Relaxed structures: HfTi4N5

In HfTi4N5, every Hf atom was replaced by Zr, Nb or Mo. Each began in the structure of HfTi4N5, and the atoms and the lattice relaxed within its symmetry.

ZrTi4N5 (I4/mmm), relaxed in r2SCAN:
{"group": "I4/mmm", "cell": {"a": 3.058, "c": 21.593}, "sites": [["N", "2a", 0, 0, 0], ["N", "4e", 0, 0, 0.2014], ["N", "4e", 0, 0, 0.3959], ["Ti", "4e", 0, 0, 0.1057], ["Ti", "4e", 0, 0, 0.2989], ["Zr", "2b", 0, 0, 0.5]]}

ZrTi4N5 (I4/mmm), relaxed in PBEsol:
{"group": "I4/mmm", "cell": {"a": 3.038, "c": 21.424}, "sites": [["N", "2a", 0, 0, 0], ["N", "4e", 0, 0, 0.2012], ["N", "4e", 0, 0, 0.3959], ["Ti", "4e", 0, 0, 0.1051], ["Ti", "4e", 0, 0, 0.2988], ["Zr", "2b", 0, 0, 0.5]]}

MoTi4N5 (I4/mmm), unstable to distortion according to a learned potential, relaxed in HSE06:
{"group": "I4/mmm", "cell": {"a": 2.983, "c": 21.182}, "sites": [["Mo", "2b", 0, 0, 0.5], ["N", "2a", 0, 0, 0], ["N", "4e", 0, 0, 0.1992], ["N", "4e", 0, 0, 0.3973], ["Ti", "4e", 0, 0, 0.0982], ["Ti", "4e", 0, 0, 0.2985]]}

MoTi4N5 (I4/mmm), held on the lattice of HfTi4N5, relaxed in r2SCAN:
{"group": "I4/mmm", "cell": {"a": 3.045, "c": 21.559}, "sites": [["Mo", "2b", 0, 0, 0.5], ["N", "2a", 0, 0, 0], ["N", "4e", 0, 0, 0.1996], ["N", "4e", 0, 0, 0.3978], ["Ti", "4e", 0, 0, 0.0991], ["Ti", "4e", 0, 0, 0.2988]]}

MoTi4N5 (I4/mmm), held on the lattice of HfTi4N5, relaxed in PBEsol:
{"group": "I4/mmm", "cell": {"a": 3.027, "c": 21.397}, "sites": [["Mo", "2b", 0, 0, 0.5], ["N", "2a", 0, 0, 0], ["N", "4e", 0, 0, 0.1996], ["N", "4e", 0, 0, 0.3981], ["Ti", "4e", 0, 0, 0.0997], ["Ti", "4e", 0, 0, 0.2988]]}
